Relaxed structures: HfMo2Se8

In HfMo2Se8, every Hf atom was replaced by Zr or Sn. Each began in the structure of HfMo2Se8, and the atoms and the lattice relaxed within its symmetry.

HfMo2Se8 (P-3m1), unstable to distortion according to a learned potential, relaxed in r2SCAN+D3(BJ) (our DFT code):
{"group": "P-3m1", "cell": {"a": 7.53, "c": 6.342}, "sites": [["Hf", "1a", 0, 0, 0], ["Mo", "2d", "1/3", "2/3", 0.3392], ["Se", "2d", "1/3", "2/3", 0.6921], ["Se", "6i", 0.1601, 0.3202, 0.2488]]}

HfMo2Se8 (P-3m1), unstable to distortion according to a learned potential, relaxed in rVV10 (our DFT code):
{"group": "P-3m1", "cell": {"a": 7.637, "c": 6.32}, "sites": [["Hf", "1a", 0, 0, 0], ["Mo", "2d", "1/3", "2/3", 0.3441], ["Se", "2d", "1/3", "2/3", 0.7045], ["Se", "6i", 0.1596, 0.3192, 0.2545]]}

HfMo2Se8 (P-3m1), unstable to distortion according to a learned potential, relaxed in rev-vdW-DF2 (CP2K):
{"group": "P-3m1", "cell": {"a": 7.607, "c": 6.294}, "sites": [["Hf", "1a", 0, 0, 0], ["Mo", "2d", "1/3", "2/3", 0.341], ["Se", "2d", "1/3", "2/3", 0.7018], ["Se", "6i", 0.1588, 0.3176, 0.2537]]}

ZrMo2Se8 (P-3m1), unstable to distortion according to a learned potential, relaxed in rVV10 (our DFT code):
{"group": "P-3m1", "cell": {"a": 7.673, "c": 6.292}, "sites": [["Mo", "2d", "1/3", "2/3", 0.3483], ["Se", "2d", "1/3", "2/3", 0.7104], ["Se", "6i", 0.1608, 0.3217, 0.2559], ["Zr", "1a", 0, 0, 0]]}

ZrMo2Se8 (P-3m1), unstable to distortion according to a learned potential, relaxed in rev-vdW-DF2 (CP2K):
{"group": "P-3m1", "cell": {"a": 7.653, "c": 6.275}, "sites": [["Mo", "2d", "1/3", "2/3", 0.3461], ["Se", "2d", "1/3", "2/3", 0.7081], ["Se", "6i", 0.1603, 0.3207, 0.2555], ["Zr", "1a", 0, 0, 0]]}

SnMo2Se8 (P-3m1), unstable to distortion according to a learned potential, relaxed in rVV10 (our DFT code):
{"group": "P-3m1", "cell": {"a": 8.161, "c": 5.664}, "sites": [["Mo", "2d", "1/3", "2/3", 0.4083], ["Se", "2d", "1/3", "2/3", 0.815], ["Se", "6i", 0.1697, 0.3394, 0.3164], ["Sn", "1a", 0, 0, 0]]}

SnMo2Se8 (P-3m1), unstable to distortion according to a learned potential, relaxed in rev-vdW-DF2 (CP2K):
{"group": "P-3m1", "cell": {"a": 8.173, "c": 5.576}, "sites": [["Mo", "2d", "1/3", "2/3", 0.413], ["Se", "2d", "1/3", "2/3", 0.8257], ["Se", "6i", 0.1696, 0.3392, 0.3246], ["Sn", "1a", 0, 0, 0]]}
